Crystal record: Y2Ga2AlN5 (I-4m2)

This crystal was modelled from In2Ga2AlN5 (I-4m2; itself made from GaN by substitution) by replacing In by Y.

How was it computed?
Structure relaxed by PBEsol in a DFT program. Also run on that structure: the hybrid HSE06. Relaxed separately: the machine-learned potential PET-OMAD-S.

Computing times, on virtual CPUs of a shared Intel Xeon (Granite Rapids) server
Method | k-points | One run
PBEsol | 11×11×11 | 3.4 min on 1 CPU
HSE06 | 6×6×6 | 5.4 min on 2 CPUs
PET-OMAD-S | n/a | under 1 s on 1 CPU
One run is the wall time to compute the 10-atom cell from scratch, at fixed geometry with those k-points, plus any analysis of its bands, orbitals and charges, which differs between methods.

Where are the atoms?
The crystal is tetragonal (I-4m2). Its primitive cell in fractional coordinates:
a, b, c = 12.136, 12.136, 12.136 Å; α, β, γ = 164.01°, 164.01°, 22.68°
N 0.6615 0.1615 0.5
N 0.25 0.75 0.5
N 0.8385 0.3385 0.5
N 0.4583 0.9583 0.5
N 0.0417 0.5417 0.5
Al 0 0 0
Ga 0.206 0.206 0
Ga 0.794 0.794 0
Y 0.6018 0.6018 0
Y 0.3982 0.3982 0

Y has 4 N at 2.21 Å; Al has 4 N at 1.96 Å; Ga has 4 N at 1.99 Å.

What does the calculation predict?
Property | Method and value
Band gap (eV) | PBEsol gives 0.89, HSE06 gives 2.15
Formation energy (eV/atom) | PBEsol gives −0.958, PET-OMAD-S gives −1.007
Volume per atom (Å³) | PBEsol gives 13.55, PET-OMAD-S gives 13.54
Bulk modulus (GPa) | PET-OMAD-S gives 148
Harmonic-mean electron mass (m_e) | PBEsol gives 0.216
Harmonic-mean hole mass (m_e) | PBEsol gives 2.68

In PBEsol the gap is indirect; the valence edge is mainly N p.

What is known of its stability?
At 0 K, PET-OMAD-S finds no imaginary vibration at the zone centre.